Relaxed structures: Ga3AlP4

In Ga3AlP4, one Ga atom in 15 (site 2 of 2) was replaced by Ge or In. All runs used one cell of 40 atoms, in which the atoms and the lattice relaxed.

Ga3AlP4 (I-42m), relaxed in r2SCAN:
{"group": "I-42m", "cell": {"a": 5.459, "c": 10.918}, "sites": [["Al", "2b", 0, 0, 0.5], ["Ga", "2a", 0, 0, 0], ["Ga", "4d", 0, 0.5, 0.25], ["P", "8i", 0.2498, 0.2498, 0.125]]}

Ga3AlP4 (I-42m), relaxed in r2SCAN+D3(BJ)-ATM:
{"group": "I-42m", "cell": {"a": 5.44, "c": 10.881}, "sites": [["Al", "2b", 0, 0, 0.5], ["Ga", "2a", 0, 0, 0], ["Ga", "4d", 0, 0.5, 0.25], ["P", "8i", 0.2497, 0.2497, 0.125]]}

Ga3AlP4 (I-42m), relaxed in HISS:
{"group": "I-42m", "cell": {"a": 5.437, "c": 10.874}, "sites": [["Al", "2b", 0, 0, 0.5], ["Ga", "2a", 0, 0, 0], ["Ga", "4d", 0, 0.5, 0.25], ["P", "8i", 0.2496, 0.2496, 0.1251]]}

Ga3AlP4 (I-42m), relaxed in HSE06:
{"group": "I-42m", "cell": {"a": 5.468, "c": 10.937}, "sites": [["Al", "2b", 0, 0, 0.5], ["Ga", "2a", 0, 0, 0], ["Ga", "4d", 0, 0.5, 0.25], ["P", "8i", 0.2499, 0.2499, 0.6249]]}

Ge substituting for Ga (site 2 of 2) in Ga3AlP4 (I-42m), 1 in 15, relaxed in r2SCAN:
{"group": "I-4", "cell": {"a": 12.222, "c": 10.915}, "sites": [["Al", "2d", 0, 0.5, 0.75], ["Al", "8g", 0.1013, 0.7997, 0.2493], ["Ga", "2a", 0, 0, 0], ["Ga", "2c", 0, 0.5, 0.25], ["Ga", "8g", 0.0991, 0.7993, 0.7503], ["Ga", "8g", 0.0999, 0.2998, 0.0004], ["Ga", "8g", 0.1003, 0.3011, 0.5014], ["Ge", "2b", 0, 0, 0.5], ["P", "8g", 0.0499, 0.6499, 0.1254], ["P", "8g", 0.05, 0.1499, 0.8751], ["P", "8g", 0.0504, 0.152, 0.3737], ["P", "8g", 0.0505, 0.6499, 0.625], ["P", "8g", 0.2495, 0.7504, 0.8746]]}

Ge substituting for Ga (site 2 of 2) in Ga3AlP4 (I-42m), 1 in 15, relaxed in PBEsol:
{"group": "I-4", "cell": {"a": 12.194, "c": 10.888}, "sites": [["Al", "2d", 0, 0.5, 0.75], ["Al", "8g", 0.1014, 0.7998, 0.2495], ["Ga", "2a", 0, 0, 0], ["Ga", "2c", 0, 0.5, 0.25], ["Ga", "8g", 0.0988, 0.7993, 0.7502], ["Ga", "8g", 0.0997, 0.2998, 0.0004], ["Ga", "8g", 0.1005, 0.3011, 0.5016], ["Ge", "2b", 0, 0, 0.5], ["P", "8g", 0.0499, 0.15, 0.8753], ["P", "8g", 0.05, 0.6497, 0.1255], ["P", "8g", 0.0505, 0.65, 0.6248], ["P", "8g", 0.0505, 0.1516, 0.3743], ["P", "8g", 0.2492, 0.2492, 0.1253]]}

Ge substituting for Ga (site 2 of 2) in Ga3AlP4 (I-42m), 1 in 15, relaxed in r2SCAN+D3(BJ)-ATM:
{"group": "I-4", "cell": {"a": 12.175, "c": 10.882}, "sites": [["Al", "2d", 0, 0.5, 0.75], ["Al", "8g", 0.1013, 0.7997, 0.2493], ["Ga", "2a", 0, 0, 0], ["Ga", "2c", 0, 0.5, 0.25], ["Ga", "8g", 0.0991, 0.7993, 0.7503], ["Ga", "8g", 0.0998, 0.2998, 0.0004], ["Ga", "8g", 0.1003, 0.301, 0.5014], ["Ge", "2b", 0, 0, 0.5], ["P", "8g", 0.05, 0.6498, 0.1253], ["P", "8g", 0.05, 0.15, 0.8752], ["P", "8g", 0.0504, 0.1518, 0.3738], ["P", "8g", 0.0505, 0.6499, 0.625], ["P", "8g", 0.2495, 0.7505, 0.8747]]}

In substituting for Ga (site 2 of 2) in Ga3AlP4 (I-42m), 1 in 15, relaxed in r2SCAN:
{"group": "I-4", "cell": {"a": 12.256, "c": 10.961}, "sites": [["Al", "2d", 0, 0.5, 0.75], ["Al", "8g", 0.1006, 0.7985, 0.2473], ["Ga", "2a", 0, 0, 0], ["Ga", "2c", 0, 0.5, 0.25], ["Ga", "8g", 0.0988, 0.3024, 0.4997], ["Ga", "8g", 0.1014, 0.2995, 0.9996], ["Ga", "8g", 0.1014, 0.7981, 0.7531], ["In", "2b", 0, 0, 0.5], ["P", "8g", 0.0482, 0.6492, 0.1234], ["P", "8g", 0.0497, 0.15, 0.8753], ["P", "8g", 0.0508, 0.6504, 0.6259], ["P", "8g", 0.0529, 0.1586, 0.3669], ["P", "8g", 0.2478, 0.2491, 0.6233]]}

In substituting for Ga (site 2 of 2) in Ga3AlP4 (I-42m), 1 in 15, relaxed in PBEsol:
{"group": "I-4", "cell": {"a": 12.229, "c": 10.935}, "sites": [["Al", "2d", 0, 0.5, 0.75], ["Al", "8g", 0.1007, 0.7985, 0.2473], ["Ga", "2a", 0, 0, 0], ["Ga", "2c", 0, 0.5, 0.25], ["Ga", "8g", 0.0987, 0.3024, 0.4998], ["Ga", "8g", 0.1014, 0.7981, 0.7531], ["Ga", "8g", 0.1014, 0.2995, 0.9996], ["In", "2b", 0, 0, 0.5], ["P", "8g", 0.0481, 0.6491, 0.1233], ["P", "8g", 0.0495, 0.15, 0.8754], ["P", "8g", 0.051, 0.6505, 0.6258], ["P", "8g", 0.053, 0.1585, 0.367], ["P", "8g", 0.2477, 0.2493, 0.6231]]}

In substituting for Ga (site 2 of 2) in Ga3AlP4 (I-42m), 1 in 15, relaxed in r2SCAN+D3(BJ)-ATM:
{"group": "I-4", "cell": {"a": 12.214, "c": 10.923}, "sites": [["Al", "2d", 0, 0.5, 0.75], ["Al", "8g", 0.1006, 0.7985, 0.2473], ["Ga", "2a", 0, 0, 0], ["Ga", "2c", 0, 0.5, 0.25], ["Ga", "8g", 0.0988, 0.3024, 0.4998], ["Ga", "8g", 0.1014, 0.7981, 0.7531], ["Ga", "8g", 0.1014, 0.2995, 0.9996], ["In", "2b", 0, 0, 0.5], ["P", "8g", 0.0482, 0.6492, 0.1234], ["P", "8g", 0.0497, 0.15, 0.8753], ["P", "8g", 0.0509, 0.6504, 0.6259], ["P", "8g", 0.053, 0.1586, 0.3668], ["P", "8g", 0.2477, 0.2492, 0.6232]]}

In substituting for Ga (site 2 of 2) in Ga3AlP4 (I-42m), 1 in 15, relaxed in HISS:
{"group": "I-4", "cell": {"a": 12.205, "c": 10.914}, "sites": [["Al", "2d", 0, 0.5, 0.75], ["Al", "8g", 0.1006, 0.7985, 0.2475], ["Ga", "2a", 0, 0, 0], ["Ga", "2c", 0, 0.5, 0.25], ["Ga", "8g", 0.0989, 0.3023, 0.4997], ["Ga", "8g", 0.1013, 0.2996, 0.9996], ["Ga", "8g", 0.1013, 0.7982, 0.753], ["In", "2b", 0, 0, 0.5], ["P", "8g", 0.0482, 0.6492, 0.1234], ["P", "8g", 0.0496, 0.15, 0.8753], ["P", "8g", 0.0508, 0.6504, 0.6257], ["P", "8g", 0.0529, 0.1582, 0.3674], ["P", "8g", 0.2479, 0.2493, 0.6233]]}

In substituting for Ga (site 2 of 2) in Ga3AlP4 (I-42m), 1 in 15, relaxed in HSE06:
{"group": "I-4", "cell": {"a": 12.275, "c": 10.977}, "sites": [["Al", "2d", 0, 0.5, 0.75], ["Al", "8g", 0.1006, 0.7985, 0.2474], ["Ga", "2a", 0, 0, 0], ["Ga", "2c", 0, 0.5, 0.25], ["Ga", "8g", 0.0989, 0.3023, 0.4998], ["Ga", "8g", 0.1013, 0.2996, 0.9996], ["Ga", "8g", 0.1013, 0.7982, 0.753], ["In", "2b", 0, 0, 0.5], ["P", "8g", 0.0484, 0.6495, 0.1236], ["P", "8g", 0.05, 0.1499, 0.8751], ["P", "8g", 0.0507, 0.6501, 0.626], ["P", "8g", 0.0526, 0.1583, 0.3671], ["P", "8g", 0.2478, 0.249, 0.6235]]}
